Relaxed structures: CaCdOSe

In CaCdOSe, every Se atom was replaced by S or Te. Each began in the structure of CaCdOSe, and the atoms and the lattice relaxed within its symmetry.

CaCdOSe (P63mc), relaxed in SG4 (VASP):
{"group": "P6_3mc", "cell": {"a": 3.911, "c": 12.459}, "sites": [["Ca", "2b", "1/3", "2/3", 0.9964], ["Cd", "2a", 0, 0, 0.2178], ["O", "2a", 0, 0, 0.0467], ["Se", "2b", "1/3", "2/3", 0.3243]]}

CaCdOSe (P63mc), relaxed in r2SCAN+D4 (our DFT code):
{"group": "P6_3mc", "cell": {"a": 3.921, "c": 12.481}, "sites": [["Ca", "2b", "1/3", "2/3", 0.9956], ["Cd", "2a", 0, 0, 0.2177], ["O", "2a", 0, 0, 0.0478], ["Se", "2b", "1/3", "2/3", 0.3241]]}

CaCdOSe (P63mc), relaxed in HSE06 (our DFT code):
{"group": "P6_3mc", "cell": {"a": 3.937, "c": 12.578}, "sites": [["Ca", "2b", "1/3", "2/3", 0.9961], ["Cd", "2a", 0, 0, 0.2177], ["O", "2a", 0, 0, 0.0489], ["Se", "2b", "1/3", "2/3", 0.3225]]}

CaCdOS (P63mc), relaxed in r2SCAN (our DFT code):
{"group": "P6_3mc", "cell": {"a": 3.839, "c": 12.245}, "sites": [["Ca", "2b", "1/3", "2/3", 0.9899], ["Cd", "2a", 0, 0, 0.2224], ["O", "2a", 0, 0, 0.0492], ["S", "2b", "1/3", "2/3", 0.3237]]}

CaCdOS (P63mc), relaxed in PBEsol (our DFT code):
{"group": "P6_3mc", "cell": {"a": 3.812, "c": 12.118}, "sites": [["Ca", "2b", "1/3", "2/3", 0.9903], ["Cd", "2a", 0, 0, 0.2227], ["O", "2a", 0, 0, 0.0483], ["S", "2b", "1/3", "2/3", 0.3239]]}

CaCdOS (P63mc), relaxed in SG4 (VASP):
{"group": "P6_3mc", "cell": {"a": 3.819, "c": 12.16}, "sites": [["Ca", "2b", "1/3", "2/3", 0.9901], ["Cd", "2a", 0, 0, 0.2229], ["O", "2a", 0, 0, 0.048], ["S", "2b", "1/3", "2/3", 0.3242]]}

CaCdOS (P63mc), relaxed in r2SCAN+D4 (our DFT code):
{"group": "P6_3mc", "cell": {"a": 3.826, "c": 12.203}, "sites": [["Ca", "2b", "1/3", "2/3", 0.9897], ["Cd", "2a", 0, 0, 0.2223], ["O", "2a", 0, 0, 0.049], ["S", "2b", "1/3", "2/3", 0.3242]]}

CaCdOS (P63mc), relaxed in HSE06 (our DFT code):
{"group": "P6_3mc", "cell": {"a": 3.842, "c": 12.279}, "sites": [["Ca", "2b", "1/3", "2/3", 0.9902], ["Cd", "2a", 0, 0, 0.2224], ["O", "2a", 0, 0, 0.0499], ["S", "2b", "1/3", "2/3", 0.3227]]}

CaCdOTe (P63mc), relaxed in PBEsol (our DFT code):
{"group": "P6_3mc", "cell": {"a": 4.07, "c": 12.86}, "sites": [["Ca", "2b", "1/3", "2/3", 0.0073], ["Cd", "2a", 0, 0, 0.2102], ["O", "2a", 0, 0, 0.0452], ["Te", "2b", "1/3", "2/3", 0.3225]]}

CaCdOTe (P63mc), relaxed in SG4 (VASP):
{"group": "P6_3mc", "cell": {"a": 4.07, "c": 12.915}, "sites": [["Ca", "2b", "1/3", "2/3", 0.007], ["Cd", "2a", 0, 0, 0.2103], ["O", "2a", 0, 0, 0.0449], ["Te", "2b", "1/3", "2/3", 0.3231]]}

CaCdOTe (P63mc), relaxed in HSE06 (our DFT code):
{"group": "P6_3mc", "cell": {"a": 4.105, "c": 13.078}, "sites": [["Ca", "2b", "1/3", "2/3", 0.0062], ["Cd", "2a", 0, 0, 0.2103], ["O", "2a", 0, 0, 0.0478], ["Te", "2b", "1/3", "2/3", 0.321]]}

CaCdOS (P63mc), held on the lattice of CaCdOSe, relaxed in r2SCAN (our DFT code):
{"group": "P6_3mc", "cell": {"a": 3.935, "c": 12.527}, "sites": [["Ca", "2b", "1/3", "2/3", 0.9925], ["Cd", "2a", 0, 0, 0.2224], ["O", "2a", 0, 0, 0.0504], ["S", "2b", "1/3", "2/3", 0.3199]]}

CaCdOS (P63mc), held on the lattice of CaCdOSe, relaxed in PBEsol (our DFT code):
{"group": "P6_3mc", "cell": {"a": 3.907, "c": 12.401}, "sites": [["Ca", "2b", "1/3", "2/3", 0.9933], ["Cd", "2a", 0, 0, 0.2228], ["O", "2a", 0, 0, 0.0495], ["S", "2b", "1/3", "2/3", 0.3196]]}

CaCdOS (P63mc), held on the lattice of CaCdOSe, relaxed in SG4 (VASP):
{"group": "P6_3mc", "cell": {"a": 3.911, "c": 12.457}, "sites": [["Ca", "2b", "1/3", "2/3", 0.993], ["Cd", "2a", 0, 0, 0.223], ["O", "2a", 0, 0, 0.0493], ["S", "2b", "1/3", "2/3", 0.32]]}

CaCdOS (P63mc), held on the lattice of CaCdOSe, relaxed in r2SCAN+D4 (our DFT code):
{"group": "P6_3mc", "cell": {"a": 3.921, "c": 12.482}, "sites": [["Ca", "2b", "1/3", "2/3", 0.9921], ["Cd", "2a", 0, 0, 0.2224], ["O", "2a", 0, 0, 0.0502], ["S", "2b", "1/3", "2/3", 0.3205]]}

CaCdOS (P63mc), held on the lattice of CaCdOSe, relaxed in HSE06 (our DFT code):
{"group": "P6_3mc", "cell": {"a": 3.938, "c": 12.578}, "sites": [["Ca", "2b", "1/3", "2/3", 0.9933], ["Cd", "2a", 0, 0, 0.2224], ["O", "2a", 0, 0, 0.0511], ["S", "2b", "1/3", "2/3", 0.3183]]}
